Computed properties of AgBC4P2N2 (Cmm2)

AgBC4P2N2 was built from AgBC4N4 (P-43m) by replacing 50% of the N by P in an ordered pattern.

Method
Our DFT code relaxed the cell in r2SCAN, with our DFT code's soft PAW datasets, plane waves to 500 eV, Gaussian smearing of 0.02 eV. That geometry also served for the hybrid HSE06 (our DFT code). A copy was also relaxed with PBEsol (our DFT code).

Computing times, on virtual CPUs of a shared AMD EPYC server
Method | k-points | One run
r2SCAN (our DFT code) | 4×4×4 | 53 s on 1 CPU
PBEsol (our DFT code) | 4×4×4 | 26 s on 1 CPU
r2SCAN+D3(BJ) (our DFT code) | 4×4×4 | 74 s on 1 CPU
MS0 (VASP) | 4×4×4 | not given
DSH (VASP) | 3×3×3 | not given
HSE06 (our DFT code) | 3×3×3 | 64 s on 1 CPU
HSE06+BSE (VASP) | 4×4×4 | not given
One run is the wall time to compute the 10-atom cell from scratch, at fixed geometry with those k-points, plus any analysis of its bands, orbitals and charges, which differs between methods. One run of DSH (VASP) leaves out the run for its permittivity. The time of a method with +BSE in its name includes its semilocal bands and screening, but not the run whose gap it borrows.

The formation energy's elemental references include diamond-cubic C and orthorhombic P.

Properties
Method | Band gap (eV) | Formation energy (eV/atom) | Volume per atom (Å³) | Harmonic-mean hole mass (m_e)
r2SCAN | 3.54 | 0.573 | 22.46 | 1.77
HSE06 | 4.36 | n/a | n/a | n/a
PBEsol | 3.16 | 0.688 | 21.94 | 1.69

In r2SCAN the gap is direct; the valence edge is mainly C p and P p; the conduction edge is mainly P p and C p. The hybrid DSH in the program VASP disagrees on the band gap, giving 5.83 eV. Excitons were added by the Bethe-Salpeter equation (HSE06+BSE, in VASP), on PBEsol bands moved rigidly to the gap of HSE06. In tests, such excitons' binding energies lay up to 35% above those of published calculations. The ions are held still. In a polar crystal their screening weakens the real binding, at times severalfold if it is well under 1 eV. HSE06's gap is often 1 to 3 eV too narrow in a wide-gap crystal, and about 1 eV in a thin film, which puts the excitons too low by as much, and an index up to 15% too high. In HSE06+BSE, the lowest direct exciton's binding energy is 1.95 eV and the lowest bright exciton's energy is 2.65 eV. The binding energy counts from the smallest direct gap, and that exciton is dark or weak.

Stability
At 0 K, r2SCAN finds it unstable, with imaginary vibration at the zone centre (down to 33i cm⁻¹). In r2SCAN it is unstable against its elements.

Structure
The crystal is orthorhombic (Cmm2). Its primitive cell in JSON:
{"lattice_angstrom": [[5.9872, 0.0, 0.0], [0.0, 6.1348, 0.3466], [0.0, 0.3466, 6.1348]], "species": ["B", "C", "C", "C", "C", "P", "P", "N", "N", "Ag"], "fractional": [[0.5092, 0.5, 0.5], [0.3606, 0.3579, 0.3579], [0.3606, 0.6421, 0.6421], [0.664, 0.6583, 0.3417], [0.664, 0.3417, 0.6583], [0.2139, 0.2197, 0.2197], [0.2139, 0.7803, 0.7803], [0.7692, 0.7761, 0.2239], [0.7692, 0.2239, 0.7761], [0.9753, 0.0, 0.0]]}